Relaxed structures: Hf3ZrO8

Biaxial strain was applied to Hf3ZrO8 in the (001) plane. Positive strain is tensile. Indices refer to the conventional cell of the ordered crystal (P1). The atoms and the rest of the lattice relaxed, so that the only stress is the imposed one.

Hf3ZrO8 (P1), +0.5% biaxial strain in the (001) plane, relaxed in PBEsol (VASP):
12
Lattice="0.0005 0.0099 5.1993 -5.0374 0 -0.0003 0.0163 -5.0593 -0.0005" pbc="T T T"
Zr -1.33 -1.223 0.159
O -0.338 -4.438 0.701
O -2.712 -2.477 1.218
O -2.707 -4.996 1.384
O -0.344 -1.929 1.921
Hf -1.334 -3.746 2.427
Hf -3.681 -1.213 2.765
O -4.686 -4.471 3.306
O -2.318 -2.478 3.803
O -2.319 -4.996 3.973
O -4.658 -1.932 4.508
Hf -3.673 -3.743 5.024

Hf3ZrO8 (P1), +1% biaxial strain in the (001) plane, relaxed in PBEsol (VASP):
12
Lattice="0.0008 0.0105 5.1814 -5.0624 0 -0.0006 0.0164 -5.0844 -0.001" pbc="T T T"
Zr -1.334 -1.225 0.156
O -0.333 -4.469 0.704
O -2.719 -2.483 1.21
O -2.715 -5.015 1.381
O -0.338 -1.947 1.909
Hf -1.338 -3.761 2.421
Hf -3.702 -1.216 2.754
O -4.716 -4.503 3.299
O -2.335 -2.484 3.787
O -2.336 -5.015 3.961
O -4.687 -1.951 4.487
Hf -3.693 -3.757 5.008

Hf3ZrO8 (P1), +1.5% biaxial strain in the (001) plane, relaxed in PBEsol (VASP):
12
Lattice="0.0011 0.0111 5.1638 -5.0875 0 -0.0009 0.0165 -5.1096 -0.0016" pbc="T T T"
Zr -1.338 -1.228 0.153
O -0.329 -4.499 0.707
O -2.727 -2.49 1.203
O -2.724 -5.034 1.378
O -0.334 -1.965 1.897
Hf -1.343 -3.777 2.414
Hf -3.722 -1.219 2.742
O -4.745 -4.533 3.293
O -2.351 -2.491 3.771
O -2.353 -5.034 3.949
O -4.716 -1.969 4.466
Hf -3.713 -3.773 4.992

Hf3ZrO8 (P1), +1.5% biaxial strain in the (001) plane, other dimensions held, relaxed in PBEsol (VASP):
12
Lattice="0.0002 0.0095 5.2176 -5.0875 0 0 0.0165 -5.1096 0" pbc="T T T"
Zr -1.337 -1.224 0.157
O -0.321 -4.502 0.72
O -2.72 -2.492 1.202
O -2.718 -5.036 1.409
O -0.326 -1.969 1.913
Hf -1.342 -3.774 2.438
Hf -3.724 -1.215 2.774
O -4.753 -4.536 3.334
O -2.359 -2.493 3.797
O -2.359 -5.036 4.006
O -4.724 -1.973 4.51
Hf -3.716 -3.77 5.044
